Relaxed structures: In6GaSb7

Biaxial strain was applied to In6GaSb7 in the (0001) plane. Positive strain is tensile. Indices refer to the conventional cell of the ordered crystal (R3m). On the cubic axes of the simpler crystal in which Ga and In aren't told apart, (0001) is of the type {111}. The atoms and the rest of the lattice relaxed, so that the only stress is the imposed one.

In6GaSb7 (R3m), -1.6% biaxial strain in the (0001) plane, relaxed in PBE:
{"group": "R3m", "cell": {"a": 4.578, "c": 80.482}, "sites": [["Ga", "3a", 0, 0, 0.8572], ["In", "3a", 0, 0, 0.1447], ["In", "3a", 0, 0, 0.285], ["In", "3a", 0, 0, 0.4298], ["In", "3a", 0, 0, 0.57], ["In", "3a", 0, 0, 0.7149], ["In", "3a", 0, 0, 0.9999], ["Sb", "3a", 0, 0, 0.0355], ["Sb", "3a", 0, 0, 0.1804], ["Sb", "3a", 0, 0, 0.3206], ["Sb", "3a", 0, 0, 0.4653], ["Sb", "3a", 0, 0, 0.6056], ["Sb", "3a", 0, 0, 0.7504], ["Sb", "3a", 0, 0, 0.8907]]}

In6GaSb7 (R3m), -0.8% biaxial strain in the (0001) plane, relaxed in PBE:
{"group": "R3m", "cell": {"a": 4.615, "c": 80.12}, "sites": [["Ga", "3a", 0, 0, 0.8571], ["In", "3a", 0, 0, 0.1446], ["In", "3a", 0, 0, 0.2849], ["In", "3a", 0, 0, 0.4297], ["In", "3a", 0, 0, 0.5699], ["In", "3a", 0, 0, 0.7147], ["In", "3a", 0, 0, 0.9998], ["Sb", "3a", 0, 0, 0.0356], ["Sb", "3a", 0, 0, 0.1805], ["Sb", "3a", 0, 0, 0.3207], ["Sb", "3a", 0, 0, 0.4654], ["Sb", "3a", 0, 0, 0.6057], ["Sb", "3a", 0, 0, 0.7505], ["Sb", "3a", 0, 0, 0.8908]]}

In6GaSb7 (R3m), +0.8% biaxial strain in the (0001) plane, relaxed in PBE:
{"group": "R3m", "cell": {"a": 4.689, "c": 79.413}, "sites": [["Ga", "3a", 0, 0, 0.857], ["In", "3a", 0, 0, 0.1444], ["In", "3a", 0, 0, 0.2847], ["In", "3a", 0, 0, 0.4295], ["In", "3a", 0, 0, 0.5698], ["In", "3a", 0, 0, 0.7145], ["In", "3a", 0, 0, 0.9996], ["Sb", "3a", 0, 0, 0.0358], ["Sb", "3a", 0, 0, 0.1806], ["Sb", "3a", 0, 0, 0.3209], ["Sb", "3a", 0, 0, 0.4656], ["Sb", "3a", 0, 0, 0.606], ["Sb", "3a", 0, 0, 0.7507], ["Sb", "3a", 0, 0, 0.8911]]}

In6GaSb7 (R3m), +1.6% biaxial strain in the (0001) plane, relaxed in PBE:
{"group": "R3m", "cell": {"a": 4.726, "c": 79.067}, "sites": [["Ga", "3a", 0, 0, 0.143], ["In", "3a", 0, 0, 0.0005], ["In", "3a", 0, 0, 0.2856], ["In", "3a", 0, 0, 0.4303], ["In", "3a", 0, 0, 0.5707], ["In", "3a", 0, 0, 0.7154], ["In", "3a", 0, 0, 0.8557], ["Sb", "3a", 0, 0, 0.1088], ["Sb", "3a", 0, 0, 0.2492], ["Sb", "3a", 0, 0, 0.3939], ["Sb", "3a", 0, 0, 0.5343], ["Sb", "3a", 0, 0, 0.679], ["Sb", "3a", 0, 0, 0.8193], ["Sb", "3a", 0, 0, 0.9641]]}

In6GaSb7 (R3m), +1.6% biaxial strain in the (0001) plane, other dimensions held, relaxed in PBE:
{"group": "R3m", "cell": {"a": 4.726, "c": 79.781}, "sites": [["Ga", "3a", 0, 0, 0.1429], ["In", "3a", 0, 0, 0.0004], ["In", "3a", 0, 0, 0.2855], ["In", "3a", 0, 0, 0.4302], ["In", "3a", 0, 0, 0.5706], ["In", "3a", 0, 0, 0.7153], ["In", "3a", 0, 0, 0.8557], ["Sb", "3a", 0, 0, 0.1089], ["Sb", "3a", 0, 0, 0.2493], ["Sb", "3a", 0, 0, 0.394], ["Sb", "3a", 0, 0, 0.5344], ["Sb", "3a", 0, 0, 0.6791], ["Sb", "3a", 0, 0, 0.8194], ["Sb", "3a", 0, 0, 0.9642]]}
